Computed properties of Al3B2As4Sb (R3m)

Al3B2As4Sb was modelled from Ga3B2As4Sb (R3m; itself made from GaAs by substitution) by replacing Ga by Al.

Structure relaxed by r2SCAN in our DFT code. Relaxed separately: PBEsol (VASP), the machine-learned potential PET-MAD-S 1.6 and PBEsol+D3(BJ)-ATM (our DFT code).

Computing times, on virtual CPUs of a shared AMD EPYC server
Method | k-points | One run
r2SCAN (our DFT code) | 10×10×10 | 2.9 min on 1 CPU
r2SCAN (VASP) | 10×10×10 | not given
PBEsol (VASP) | 10×10×10 | not given
PBEsol+D3(BJ)-ATM (our DFT code) | 10×10×10 | 77 s on 1 CPU
HSEsol (our DFT code) | 6×6×6 | 57 s on 6 CPUs
HSE06 (our DFT code) | 10×10×10 | 86 s on 16 CPUs
PET-MAD-S 1.6 | n/a | under 1 s on 1 CPU
One run is the wall time to compute the 10-atom cell from scratch, at fixed geometry with those k-points, plus any analysis of its bands, orbitals and charges, which differs between methods.

The density of states is a broadened average over interpolated bands, and can be 20% or more from the value at the Fermi level itself.

The crystal is trigonal (R3m). Its primitive cell in extended XYZ format, in Å:
10
Lattice="1.9185 3.3229 0 -1.9185 3.3229 0 0 -2.2152 15.9764" pbc="T T T"
B 0 0 0.239
B 0 2.215 2.935
Al 0 2.215 13.221
Al 0 0 9.369
Al 0 4.43 6.028
As 0 4.43 14.131
As 0 0 6.943
As 0 4.43 3.568
As 0 2.215 0.875
Sb 0 2.215 10.59

At 0 K, PET-MAD-S 1.6 finds no imaginary vibration in a supercell of 40 atoms.

Method | Formation energy (eV/atom) | Volume per atom (Å³) | Bulk modulus (GPa) | Density of states at E_F (states/eV per atom)
r2SCAN | −0.063 | 20.37 | n/a | 0.05
PBEsol | 0.066 | 20.11 | n/a | 0.12
PET-MAD-S 1.6 | −0.073 | 20.22 | 78 | n/a
PBEsol+D3(BJ)-ATM | 0.097 | 19.51 | n/a | 0.12

It has no band gap in r2SCAN. It has none in HSE06 either.